Orthorhombic Nb2AlSn3 from first principles

This crystal was built from NbSn2 (Fddd) by replacing 25% of the Sn by Pb in an ordered pattern, then replacing Pb by Al.

How was it computed?
Structure relaxed by r2SCAN in our DFT code. Also run on that structure: the hybrid HISS+SOC (our DFT code). Relaxed separately: the hybrid HSE06 (our DFT code) and PBEsol (our DFT code).

Computing times, on virtual CPUs of a shared AMD EPYC server
Method | k-points | One run
r2SCAN (our DFT code) | 6×6×6 | 2.2 min on 1 CPU
r2SCAN (VASP) | 6×6×6 | not given
PBEsol (our DFT code) | 6×6×6 | 94 s on 1 CPU
r2SCAN+rVV10 (our DFT code) | 6×6×6 | 56 s on 2 CPUs
HISS+SOC (our DFT code) | 6×6×6 | 10 min on 16 CPUs
HSE06 (our DFT code) | 6×6×6 | 98 s on 12 CPUs
One run is the wall time to compute the 12-atom cell from scratch, at fixed geometry with those k-points, plus any analysis of its bands, orbitals and charges, which differs between methods.

HSE06 tends to make a metal's bands too wide and its moments too large, so a GGA is often nearer to measurement. HISS+SOC tends to make a metal's bands too wide and its moments too large, so a GGA is often nearer to measurement. HISS is a doubly range-separated hybrid on PBE, with exact exchange only at middle range. The density of states is a broadened average over interpolated bands, and can be 20% or more from the value at the Fermi level itself.

What does the calculation predict?
Property | r2SCAN | HSE06 | PBEsol | HISS+SOC
Formation energy (eV/atom) | −0.057 | −0.126 | −0.126 | n/a
Volume per atom (Å³) | 21.96 | 21.68 | 21.36 | n/a
Density of states within 0.4 eV of E_F (states/eV per atom) | 0.46 | 0.37 | 0.54 | 0.35

It has no band gap in r2SCAN, and the states at the Fermi level are mainly Nb d and Sn p. It has none in HISS+SOC or HSE06 either.

What is known of its stability?
At 0 K, the machine-learned potential PET-MAD-S 1.6 finds no imaginary vibration in a supercell of 48 atoms.

Where are the atoms?
The crystal is orthorhombic (Fdd2). Its primitive cell in extended XYZ format, in Å:
12
Lattice="5.6698 0 0 -2.8349 -4.9025 0 -2.8349 0 -9.48" pbc="T T T"
Nb -1.389 -2.439 -2.314
Nb 0.028 -4.891 -2.427
Nb -1.445 -2.439 -7.167
Nb -2.863 -4.891 -7.054
Al -1.417 -0.818 -4.74
Al 0 -3.269 0
Sn 2.835 -1.634 0
Sn -1.417 -4.085 -4.74
Sn 1.389 -2.463 -6.424
Sn 2.807 -0.012 -7.796
Sn 1.446 -2.463 -3.056
Sn 0.028 -0.012 -1.684